NaLiI6O16 (P-4)

This crystal was derived from NaI3O8 (P-4) by replacing 50% of the Na by Li in an ordered pattern.

The DFT code relaxed the cell in PBE, with the DFT code's soft PAW datasets, plane waves to 420 eV, Gaussian smearing of 0.02 eV. That geometry also served for the hybrid PBE0. A copy was also relaxed with the machine-learned potential SevenNet-0.

Computing times, on virtual CPUs of a shared Intel Xeon (Granite Rapids) server
Method | k-points | One run
PBE | 3×3×4 | 3 min on 1 CPU
r2SCAN | 3×3×4 | 2.1 min on 1 CPU
PBE0 | 2×2×2 | 12 min on 1 CPU
SevenNet-0 | n/a | under 1 s on 1 CPU
One run is the wall time to compute the 24-atom cell from scratch, at fixed geometry with those k-points, plus any analysis of its bands, orbitals and charges, which differs between methods.

Spin-orbit coupling is left out of the properties listed below, though the crystal holds I. The formation energy's elemental references include the I2 molecule.

{"space_group": "P-4 (No. 81)", "abc_angstrom": [8.09, 8.09, 6.03], "angles": [90, 90, 90], "sites": [["O", "4h", 0.5053, 0.2759, 0.1612], ["O", "4h", 0.247, 0.0789, 0.3141], ["O", "4h", 0.0392, 0.6728, 0.1874], ["O", "4h", 0.2505, 0.4277, 0.3528], ["Li", "1d", 0.5, 0.5, 0.5], ["Na", "1b", 0, 0, 0.5], ["I", "2g", 0, 0.5, 0.3803], ["I", "4h", 0.2832, 0.2538, 0.1292]]}

Na has 4 O at 2.38 Å; Li has 8 O at 2.28 to 2.73 Å.

At 0 K, PBE finds it unstable, with imaginary vibration at the zone centre (down to 51i cm⁻¹).

Property | PBE | PBE0 | SevenNet-0
Band gap (eV) | 3.09 | 5.04 | n/a
Formation energy (eV/atom) | −0.558 | n/a | −0.643
Volume per atom (Å³) | 16.44 | n/a | 16.58
Bulk modulus (GPa) | n/a | n/a | 20

In PBE the gap is nearly direct; the valence edge is mainly O p; the conduction edge is mainly I p and O p.